Tetragonal Cr7Pt from first principles

This crystal was built from V7Pt (I4/mmm) by replacing V by Cr.

VASP relaxed the cell in r2SCAN, with PBE PAW potentials (Cr, Pt), a 500 eV cutoff, Gaussian smearing of 0.1 eV. A copy was also relaxed with the machine-learned potential MACE-MPA-0.

Computing times, on virtual CPUs of a shared AMD EPYC server
Method | k-points | One run
r2SCAN (VASP) | 9×9×9 | 17 min on 12 CPUs
MACE-MPA-0 | n/a | under 1 s on 1 CPU
One run is the wall time to compute the 8-atom cell from scratch, at fixed geometry with those k-points, plus any analysis of its bands, orbitals and charges, which differs between methods.

r2SCAN tends to overstate a metal's moments. The spins were started parallel, and another order may lie lower.

Property | Method and value
Formation energy (eV/atom) | MACE-MPA-0 gives 0.066
Volume per atom (Å³) | MACE-MPA-0 gives 12.53
Bulk modulus (GPa) | MACE-MPA-0 gives 178

At 0 K, MACE-MPA-0 finds no imaginary vibration in a supercell of 64 atoms.

The crystal is tetragonal (I4/mmm). Its primitive cell in extended XYZ format, in Å:
8
Lattice="0 -4.2327 0 -4.2327 0 0 2.1164 -2.1164 -6.1206" pbc="T T T"
Cr 0 0 0
Cr -2.116 -2.116 -3.048
Cr 0 -4.233 -3.073
Cr -2.116 -4.233 -4.512
Cr 0 -2.116 -1.608
Cr 0 -2.116 -4.512
Cr -2.116 -4.233 -1.608
Pt -2.116 -2.116 0